Relaxed structures: SnGeO2

In SnGeO2, every Ge atom was replaced by Mg, Zn or Cd. Each began in the structure of SnGeO2, and the atoms and the lattice relaxed within its symmetry.

SnGeO2 (Aem2), unstable to distortion according to a learned potential, relaxed in rev-vdW-DF2 (VASP):
{"group": "Aem2", "cell": {"a": 11.59, "b": 4.704, "c": 4.879}, "sites": [["Ge", "4c", 0.3638, 0.25, 0.8092], ["O", "4c", 0.1986, 0.25, 0.7153], ["O", "4c", 0.3211, 0.25, 0.1904], ["Sn", "4c", 0.1415, 0.25, 0.2851]]}

SnMgO2 (Aem2), relaxed in rev-vdW-DF2 (VASP):
{"group": "Aem2", "cell": {"a": 10.406, "b": 4.526, "c": 4.533}, "sites": [["Mg", "4c", 0.4053, 0.25, 0.7511], ["O", "4c", 0.2174, 0.25, 0.745], ["O", "4c", 0.3983, 0.25, 0.2479], ["Sn", "4c", 0.1605, 0.25, 0.256]]}

SnCdO2 (Aem2), unstable to distortion according to a learned potential, relaxed in rev-vdW-DF2 (VASP):
{"group": "Aem2", "cell": {"a": 10.385, "b": 4.759, "c": 5.256}, "sites": [["Cd", "4c", 0.3997, 0.25, 0.7955], ["O", "4c", 0.1975, 0.25, 0.6845], ["O", "4c", 0.3813, 0.25, 0.2353], ["Sn", "4c", 0.161, 0.25, 0.2846]]}

SnCdO2 (Aem2), held on the lattice of SnGeO2, relaxed in rev-vdW-DF2 (VASP):
{"group": "Aem2", "cell": {"a": 11.59, "b": 4.704, "c": 4.879}, "sites": [["Cd", "4c", 0.406, 0.25, 0.76], ["O", "4c", 0.2162, 0.25, 0.7118], ["O", "4c", 0.388, 0.25, 0.2481], ["Sn", "4c", 0.1783, 0.25, 0.2801]]}
